Tetragonal V2RhGa from first principles

V2RhGa was modelled from V2PtGa (P4/mmm) by replacing Pt by Rh.

How was it computed?
Structure relaxed by r2SCAN in our DFT code. Relaxed separately: PBEsol (our DFT code).

Computing times, on virtual CPUs of a shared AMD EPYC server
Method | k-points | One run
r2SCAN (our DFT code) | 11×11×10 | 34 s on 1 CPU
PBEsol (our DFT code) | 11×11×10 | 18 s on 1 CPU
MS-PBEl (VASP) | 11×11×10 | not given
r2SCAN+SOC (our DFT code) | 11×11×10 | 67 s on 1 CPU
HSE06 (our DFT code) | 9×9×8 | 30 s on 4 CPUs
One run is the wall time to compute the 4-atom cell from scratch, at fixed geometry with those k-points, plus any analysis of its bands, orbitals and charges, which differs between methods.

The plasma energy is the unscreened one, from the bands' slopes on the Fermi surface, which was sampled on a fine grid of its own, and not on the k-mesh. It is not the plasmon's energy, which is shifted by transitions between bands. Among metals that have been measured, Drude fits to optical data mostly come within 10% of such values for simple and noble metals. They are up to about 40% lower for transition metals and their compounds, and lower still for strongly correlated ones. The mean over directions is a root mean square. The product ρλ of resistivity and mean free path follows from the Fermi surface alone, which was sampled on a fine grid of its own, and not on the k-mesh. It assumes one mean free path λ for all electrons, and gives neither ρ nor λ by itself. The smaller it is, the less resistivity a thin film's or wire's surfaces add. As a guide to real films it is rough: among metals that have been measured, fits to resistivity against thickness match it for some, and are larger for most, at times tenfold. The mean over directions is a harmonic one, and can be far from the value in any one direction: here the values in the basal plane and along c differ by a factor of up to 1.7.

What does the calculation predict?
Property | Method and value
Formation energy (eV/atom) | r2SCAN gives −0.387, PBEsol gives −0.355
Volume per atom (Å³) | r2SCAN gives 13.46, PBEsol gives 13.24
Drude plasma energy (mean over directions), in eV | r2SCAN gives 5.58, PBEsol gives 5.48
Resistivity times mean free path, ρλ (mean over directions), in 10⁻¹⁶ Ω m² | r2SCAN gives 6.49, PBEsol gives 6.42

It has no band gap in r2SCAN, and the states at the Fermi level are mainly V d and Rh d. It has none in HSE06 either.

What is known of its stability?
At 0 K, PBEsol finds it unstable against strain.

Where are the atoms?
The crystal is tetragonal (P4/mmm). Its primitive cell in fractional coordinates:
a, b, c = 3.63, 3.63, 4.088 Å; α, β, γ = 90°, 90°, 90°
V 0 0.5 0.5
V 0.5 0 0.5
Ga 0.5 0.5 0
Rh 0 0 0